Relaxed structures: NbP

Films of NbP with (110) faces were cut to different thicknesses. Each has the bulk's composition, and bare surfaces. The in-plane lattice was held at the bulk's, and all atoms relaxed.

The (110) surface of NbP (I41md), 3.5 Å film, relaxed in r2SCAN (VASP):
6
Lattice="6.1913 0.0074 0 -1.8028 4.3599 0 0 0 15.3637" pbc="T T F"
P 0.046 2.613 6.298
Nb 0.009 0.063 6.851
P 2.966 2.503 7.682
Nb 1.161 4.309 7.682
Nb -0.851 2.141 8.513
P 0.976 0.362 9.066

The (110) surface of NbP (I41md), 4.7 Å film, relaxed in r2SCAN (VASP):
8
Lattice="6.1913 0.0074 0 -1.8028 4.3599 0 0 0 16.5456" pbc="T T F"
P -0.117 2.655 6.37
Nb 0.065 0.145 6.981
P 3.132 2.393 7.28
Nb 1.255 4.257 7.768
Nb 5.252 2.081 8.778
P 0.937 0.209 9.265
Nb 2.259 2.329 9.565
P 3.88 0.479 10.176

The (110) surface of NbP (I41md), 5.9 Å film, relaxed in r2SCAN (VASP):
10
Lattice="6.1913 0.0074 0 -1.8028 4.3599 0 0 0 17.7274" pbc="T T F"
P 0.014 2.59 6.445
Nb 0.045 0.004 6.665
P 3.047 2.495 7.524
Nb 1.267 4.323 7.841
P 0.853 0.353 8.864
Nb 5.271 2.179 8.864
Nb 2.148 2.194 9.886
P 3.92 0.385 10.204
Nb 0.035 0.029 11.063
P 0.037 2.536 11.282

The (110) surface of NbP (I41md), 7.1 Å film, relaxed in r2SCAN (VASP):
12
Lattice="6.1913 0.0074 0 -1.8028 4.3599 0 0 0 18.9093" pbc="T T F"
P -0.024 2.579 6.434
Nb 0.056 0.03 6.707
P 3.023 2.521 7.548
Nb 1.248 4.338 7.748
P 0.898 0.337 8.912
Nb -0.895 2.187 8.871
P 3.994 0.34 9.997
Nb 2.201 2.191 10.038
Nb 4.344 4.342 11.161
P -0.073 2.517 11.361
Nb 3.152 0.034 12.202
P 3.072 2.583 12.476
